Ag7Cu3 (Amm2)

The starting structure is a calculated one from the Open Quantum Materials Database.

Method
Our DFT code relaxed the cell in r2SCAN, with our DFT code's soft PAW datasets, plane waves to 500 eV, Gaussian smearing of 0.1 eV. A copy was also relaxed with PBEsol (our DFT code) and the machine-learned potential PET-OMAD-S.

Computing times, on virtual CPUs of a shared Intel Xeon server
Method | k-points | One run
r2SCAN (our DFT code) | 8×8×8 | 4.8 min on 2 CPUs
r2SCAN (VASP) | 8×8×8 | not given
PBEsol (our DFT code) | 8×8×8 | 2.8 min on 2 CPUs
r2SCAN+SOC (our DFT code) | 8×8×8 | 2.1 min on 6 CPUs
HSE06 (our DFT code) | 8×8×8 | 2.6 min on 16 CPUs
PET-OMAD-S | n/a | under 1 s on 1 CPU
One run is the wall time to compute the 10-atom cell from scratch, at fixed geometry with those k-points, plus any analysis of its bands, orbitals and charges, which differs between methods.

The density of states is a broadened average over interpolated bands, and can be 20% or more from the value at the Fermi level itself.

Structure
The crystal is orthorhombic, Amm2 (No. 38), with a = 4.002 Å, b = 4.007 Å, c = 19.426 Å. Its sites are Cu 2a (0, 0, 0.9998), 2a (0, 0, 0.4174), 2b (1/2, 0, 0.4999); Ag 2a (0, 0, 0.2026), 2a (0, 0, 0.5927), 2a (0, 0, 0.8122), 2b (1/2, 0, 0.0931), 2b (1/2, 0, 0.3123), 2b (1/2, 0, 0.7028), 2b (1/2, 0, 0.9141).

Properties
Formation energy (eV/atom): r2SCAN gives 0.070, PBEsol gives 0.060, PET-OMAD-S gives 0.059
Volume per atom (Å³): r2SCAN gives 15.58, PBEsol gives 15.12, PET-OMAD-S gives 15.08
Bulk modulus (GPa): PBEsol gives 129, PET-OMAD-S gives 123
Density of states at E_F (states/eV per atom): r2SCAN gives 0.26, PBEsol gives 0.27
Highest phonon at Γ (cm⁻¹): PBEsol gives 208, PET-OMAD-S gives 209

It has no band gap in r2SCAN. It has none in HSE06 either.

Stability
At 0 K, PBEsol finds no imaginary vibration at the zone centre, though PET-OMAD-S finds it unstable, with imaginary vibration in a supercell of 40 atoms (down to 49i cm⁻¹). In r2SCAN it is unstable against its elements.